Relaxed structures: Cu2ZnO4

In Cu2ZnO4, every Zn atom was replaced by Cd or Hg. Each began in the structure of Cu2ZnO4, and the atoms and the lattice relaxed within its symmetry.

Cu2ZnO4 (I41/amd), relaxed in LDA (VASP):
{"group": "I4_1/amd", "origin": 2, "cell": {"a": 5.378, "c": 10.067}, "sites": [["Cu", "8d", 0, 0, 0.5], ["O", "16h", 0, 0.0211, 0.2516], ["Zn", "4a", 0, 0.25, 0.875]]}

Cu2CdO4 (I41/amd), held on the lattice of Cu2ZnO4, relaxed in LDA (VASP):
{"group": "I4_1/amd", "origin": 2, "cell": {"a": 5.377, "c": 10.064}, "sites": [["Cd", "4a", 0, 0.25, 0.875], ["Cu", "8d", 0, 0, 0.5], ["O", "16h", 0, 0.0247, 0.2729]]}
